Computed properties of Zn4SnTe5 (I4/mmm)

Zn4SnTe5 was modelled from Ca4SnTe5 (I4/mmm) by replacing Ca by Zn.

Method
We optimised the atoms and lattice with plane-wave r2SCAN, keeping the symmetry. For comparison we relaxed it with the hybrid HSE06, PBEsol and the machine-learned potential MACE-MPA-0.

Computing times, on virtual CPUs of a shared AMD EPYC server
Method | k-points | One run
r2SCAN | 7×7×7 | 1.7 min on 1 CPU
PBEsol | 7×7×7 | 69 s on 1 CPU
r2SCAN+SOC | 7×7×7 | 2.8 min on 2 CPUs
HSE06 | 7×7×7 | 74 s on 16 CPUs
MACE-MPA-0 | n/a | under 1 s on 1 CPU
One run is the wall time to compute the 10-atom cell from scratch, at fixed geometry with those k-points, plus any analysis of its bands, orbitals and charges, which differs between methods.

A machine-learned potential finds that this structure, once disturbed, distorts and gains at least 144 meV per atom. HSE06 tends to make a metal's bands too wide and its moments too large, so a GGA is often nearer to measurement. The density of states is a broadened average over interpolated bands, and can be 20% or more from the value at the Fermi level itself.

Structure
Tetragonal, I4/mmm (No. 139), with a = 4.156 Å, c = 29.287 Å
Zn 4e (0, 0, 0.2025), 4e (0, 0, 0.3931)
Sn 2a (0, 0, 0)
Te 2b (0, 0, 1/2), 4e (0, 0, 0.1042), 4e (0, 0, 0.2986)

Properties
Property | Method and value
Formation energy (eV/atom) | r2SCAN gives −0.212, HSE06 gives −0.252, PBEsol gives −0.156, MACE-MPA-0 gives −0.196
Volume per atom (Å³) | r2SCAN gives 25.29, HSE06 gives 25.32, PBEsol gives 24.39, MACE-MPA-0 gives 25.90
Density of states at E_F (states/eV per atom) | r2SCAN gives 0.25, HSE06 gives 0.22, PBEsol gives 0.32
Highest phonon at Γ (cm⁻¹) | r2SCAN gives 140, PBEsol gives 145, MACE-MPA-0 gives 127

It has no band gap in r2SCAN. It has none in HSE06 either.

Stability
At 0 K, r2SCAN finds it unstable, with imaginary vibration at the zone centre (down to 54i cm⁻¹).